Relaxed structures: HfPtZn

The amount of V in HfPtZn was varied, by putting it in place of one Hf atom in cells of 27 and 18 atoms. In each cell the atoms and the lattice relaxed.

HfPtZn (P-62m), relaxed in r2SCAN:
{"group": "P-62m", "cell": {"a": 7.154, "c": 3.459}, "sites": [["Hf", "3f", 0, 0.3952, 0], ["Pt", "1a", 0, 0, 0], ["Pt", "2d", "1/3", "2/3", 0.5], ["Zn", "3g", 0, 0.7316, 0.5]]}

HfPtZn (P-62m), relaxed in PBEsol:
{"group": "P-62m", "cell": {"a": 7.158, "c": 3.388}, "sites": [["Hf", "3f", 0, 0.3924, 0], ["Pt", "1a", 0, 0, 0], ["Pt", "2d", "1/3", "2/3", 0.5], ["Zn", "3g", 0, 0.7287, 0.5]]}

HfPtZn (P-62m), relaxed in HSE06:
{"group": "P-62m", "cell": {"a": 7.212, "c": 3.431}, "sites": [["Hf", "3f", 0, 0.3951, 0], ["Pt", "1a", 0, 0, 0], ["Pt", "2d", "1/3", "2/3", 0.5], ["Zn", "3g", 0, 0.7307, 0.5]]}

V substituting for Hf in HfPtZn (P-62m), 11.1% V, spin-polarized, relaxed in r2SCAN:
27
Lattice="7.2058 0 3.3778 -3.5982 6.2205 3.3678 -3.5982 -6.2205 3.3678" pbc="T T T"
Hf 2.858 0 3.335
Hf -1.422 -2.395 3.403
Hf -1.422 2.395 3.403
Pt -0.005 0 3.524
Pt -0.015 -4.152 4.934
Pt -0.015 4.152 4.934
Zn -2.654 -4.657 5.008
Zn -2.654 4.657 5.008
Pt -3.577 -2.139 5.117
Pt 3.631 -2.031 5.112
Zn 1.031 -1.713 5.104
Zn 5.336 0 5.072
Zn 1.031 1.713 5.104
Pt 3.631 2.031 5.112
Pt -3.577 2.139 5.117
Zn -2.037 0 5.249
Hf 2.151 -3.803 6.73
Hf -1.329 -2.517 6.727
V -4.53 0 6.71
Hf -1.329 2.517 6.727
Hf 2.151 3.803 6.73
Pt 0.065 0 6.764
Hf 2.867 0 6.842
Zn -2.047 0 8.221
Zn 1.041 -1.734 8.425
Zn 1.041 1.734 8.425
Pt -0.078 0 9.921

V substituting for Hf in HfPtZn (P-62m), 11.1% V, spin-polarized, relaxed in PBEsol:
27
Lattice="7.1987 0 3.3157 -3.5931 6.2122 3.3026 -3.5931 -6.2122 3.3026" pbc="T T T"
Hf -1.433 -2.363 3.347
Hf 2.844 0 3.262
Hf -1.433 2.363 3.347
Pt -0.014 0 3.484
Pt -0.024 -4.158 4.808
Pt -0.024 4.158 4.808
Zn -2.652 -4.637 4.913
Zn -2.652 4.637 4.913
Pt 3.631 -2.024 5.013
Zn 1.042 -1.736 5.006
Zn 5.33 0 4.962
Zn 1.042 1.736 5.006
Pt 3.631 2.024 5.013
Pt -3.58 -2.124 5.053
Pt -3.58 2.124 5.053
Zn -2.052 0 5.174
Hf 2.165 -3.817 6.597
Hf -1.301 -2.506 6.596
V -4.551 0 6.57
Pt 0.078 0 6.639
Hf -1.301 2.506 6.596
Hf 2.165 3.817 6.597
Hf 2.858 0 6.719
Zn -2.056 0 8.059
Zn 1.055 -1.759 8.266
Zn 1.055 1.759 8.266
Pt -0.05 0 9.708

V substituting for Hf in HfPtZn (P-62m), 16.7% V, spin-polarized, relaxed in r2SCAN:
{"group": "Amm2", "cell": {"a": 6.658, "b": 12.498, "c": 7.218}, "sites": [["Hf", "2b", 0.5, 0, 0.6099], ["Hf", "4d", 0, 0.1953, 0.1921], ["Hf", "4e", 0.5, 0.1968, 0.1965], ["Pt", "2a", 0, 0, 0.9976], ["Pt", "2b", 0.5, 0, 0.0049], ["Pt", "8f", 0.2451, 0.1673, 0.4983], ["V", "2a", 0, 0, 0.6206], ["Zn", "4c", 0.2395, 0, 0.2795], ["Zn", "8f", 0.2492, 0.1347, 0.8594]]}

V substituting for Hf in HfPtZn (P-62m), 16.7% V, spin-polarized, relaxed in PBEsol:
{"group": "Amm2", "cell": {"a": 6.523, "b": 12.471, "c": 7.215}, "sites": [["Hf", "2b", 0.5, 0, 0.6119], ["Hf", "4d", 0, 0.1931, 0.19], ["Hf", "4e", 0.5, 0.1958, 0.1964], ["Pt", "2a", 0, 0, 0.9935], ["Pt", "2b", 0.5, 0, 0.0063], ["Pt", "8f", 0.2421, 0.1664, 0.4993], ["V", "2a", 0, 0, 0.6234], ["Zn", "4c", 0.2373, 0, 0.2811], ["Zn", "8f", 0.2495, 0.1365, 0.8582]]}

V substituting for Hf in HfPtZn (P-62m), 16.7% V, spin-polarized, relaxed in HSE06:
{"group": "Amm2", "cell": {"a": 6.632, "b": 12.615, "c": 7.251}, "sites": [["Hf", "2b", 0.5, 0, 0.3896], ["Hf", "4d", 0, 0.1967, 0.808], ["Hf", "4e", 0.5, 0.1966, 0.8034], ["Pt", "2a", 0, 0, 0.0021], ["Pt", "2b", 0.5, 0, 0.9957], ["Pt", "8f", 0.2464, 0.1673, 0.5022], ["V", "2a", 0, 0, 0.3818], ["Zn", "4c", 0.2394, 0, 0.7202], ["Zn", "8f", 0.2498, 0.1349, 0.1397]]}
